Crystal record: Ta3VSe10 (Cm)

This crystal was derived from Ta3VO10 (Cm; itself made from Ta2O5 by substitution) by replacing O by Se.

Method
We optimised the atoms and lattice with plane-wave PBEsol in VASP, keeping the symmetry. We then ran r2SCAN+rVV10 (VASP) on the result. For comparison we relaxed it with the machine-learned potential PET-MAD-S 1.6.

Computing times, on virtual CPUs of a shared server
Method | k-points | One run
PBEsol (VASP) | 6×6×3 | 2.4 min on 12 CPUs
r2SCAN+rVV10 (VASP) | 6×6×3 | 6.1 min on 16 CPUs
PET-MAD-S 1.6 | n/a | under 1 s on 1 CPU
One run is the wall time to compute the 14-atom cell from scratch, at fixed geometry with those k-points, plus any analysis of its bands, orbitals and charges, which differs between methods.

An atom moved by 1.0 Å as the cell relaxed, so its bonds may not be those that it was built with. The density of states is a broadened average over interpolated bands, and can be 20% or more from the value at the Fermi level itself.

Structure
The crystal is monoclinic (Cm). Its primitive cell in extended XYZ format, in Å:
14
Lattice="6.145 -3.2946 0.2251 6.145 3.2946 0.2251 -5.3763 0 9.53" pbc="T T T"
Se -4.786 0 8.494
Se 6.922 -1.497 2.505
Se 3.897 -1.525 0.876
Se 4.118 1.525 7.191
Se 3.897 1.525 0.876
Se 10.032 0 4.184
Se 4.118 -1.525 7.191
Se 1.139 -1.552 5.56
Se 6.922 1.497 2.505
Se 1.139 1.552 5.56
V 7.685 0 4.316
Ta 1.835 0 1.074
Ta -0.896 0 5.733
Ta 5.067 0 9.029

Stability
At 0 K, PET-MAD-S 1.6 finds it unstable, with imaginary vibration at the zone centre (down to 30i cm⁻¹).

Properties
Property | Method and value
Formation energy (eV/atom) | PBEsol gives −0.272
Volume per atom (Å³) | PBEsol gives 28.13, PET-MAD-S 1.6 gives 29.48
Density of states within 0.4 eV of E_F (states/eV per atom) | PBEsol gives 0.52, r2SCAN+rVV10 gives 0.46

It has no band gap in PBEsol, and the states at the Fermi level are mainly Se p, V d and Ta d.